Relaxed structures: MgCd2Te3

In MgCd2Te3, every Cd atom was replaced by Zn or Hg. Each began in the structure of MgCd2Te3, and the atoms and the lattice relaxed within its symmetry.

MgCd2Te3 (P3m1), relaxed in PBEsol (VASP):
{"group": "P3m1", "cell": {"a": 4.584, "c": 11.191}, "sites": [["Cd", "1b", "1/3", "2/3", 0.9986], ["Cd", "1c", "2/3", "1/3", 0.334], ["Mg", "1a", 0, 0, 0.6682], ["Te", "1a", 0, 0, 0.419], ["Te", "1b", "1/3", "2/3", 0.747], ["Te", "1c", "2/3", "1/3", 0.0831]]}

MgCd2Te3 (P3m1), relaxed in LDA (GPAW):
{"group": "P3m1", "cell": {"a": 4.515, "c": 11.023}, "sites": [["Cd", "1b", "1/3", "2/3", 0.9992], ["Cd", "1c", "2/3", "1/3", 0.3336], ["Mg", "1a", 0, 0, 0.6681], ["Te", "1a", 0, 0, 0.418], ["Te", "1b", "1/3", "2/3", 0.748], ["Te", "1c", "2/3", "1/3", 0.0831]]}

MgZn2Te3 (P3m1), relaxed in PBEsol (VASP):
{"group": "P3m1", "cell": {"a": 4.364, "c": 10.796}, "sites": [["Mg", "1a", 0, 0, 0.6644], ["Te", "1a", 0, 0, 0.4058], ["Te", "1b", "1/3", "2/3", 0.7628], ["Te", "1c", "2/3", "1/3", 0.0836], ["Zn", "1b", "1/3", "2/3", 0.0064], ["Zn", "1c", "2/3", "1/3", 0.327]]}

MgZn2Te3 (P3m1), relaxed in LDA (GPAW):
{"group": "P3m1", "cell": {"a": 4.3, "c": 10.65}, "sites": [["Mg", "1a", 0, 0, 0.664], ["Te", "1a", 0, 0, 0.405], ["Te", "1b", "1/3", "2/3", 0.7637], ["Te", "1c", "2/3", "1/3", 0.0837], ["Zn", "1b", "1/3", "2/3", 0.007], ["Zn", "1c", "2/3", "1/3", 0.3266]]}

MgHg2Te3 (P3m1), relaxed in PBEsol (VASP):
{"group": "P3m1", "cell": {"a": 4.604, "c": 11.186}, "sites": [["Hg", "1b", "1/3", "2/3", 0.9988], ["Hg", "1c", "2/3", "1/3", 0.3349], ["Mg", "1a", 0, 0, 0.6692], ["Te", "1a", 0, 0, 0.4189], ["Te", "1b", "1/3", "2/3", 0.7452], ["Te", "1c", "2/3", "1/3", 0.0831]]}

MgHg2Te3 (P3m1), relaxed in LDA (GPAW):
{"group": "P3m1", "cell": {"a": 4.544, "c": 11.037}, "sites": [["Hg", "1b", "1/3", "2/3", 0.9989], ["Hg", "1c", "2/3", "1/3", 0.3348], ["Mg", "1a", 0, 0, 0.6692], ["Te", "1a", 0, 0, 0.4187], ["Te", "1b", "1/3", "2/3", 0.7454], ["Te", "1c", "2/3", "1/3", 0.0831]]}

MgZn2Te3 (P3m1), held on the lattice of MgCd2Te3, relaxed in PBEsol (VASP):
{"group": "P3m1", "cell": {"a": 4.584, "c": 11.191}, "sites": [["Mg", "1a", 0, 0, 0.6672], ["Te", "1a", 0, 0, 0.4052], ["Te", "1b", "1/3", "2/3", 0.762], ["Te", "1c", "2/3", "1/3", 0.0832], ["Zn", "1b", "1/3", "2/3", 0.006], ["Zn", "1c", "2/3", "1/3", 0.3263]]}

MgZn2Te3 (P3m1), held on the lattice of MgCd2Te3, relaxed in LDA (GPAW):
{"group": "P3m1", "cell": {"a": 4.515, "c": 11.022}, "sites": [["Mg", "1a", 0, 0, 0.667], ["Te", "1a", 0, 0, 0.4042], ["Te", "1b", "1/3", "2/3", 0.7631], ["Te", "1c", "2/3", "1/3", 0.0833], ["Zn", "1b", "1/3", "2/3", 0.0064], ["Zn", "1c", "2/3", "1/3", 0.326]]}
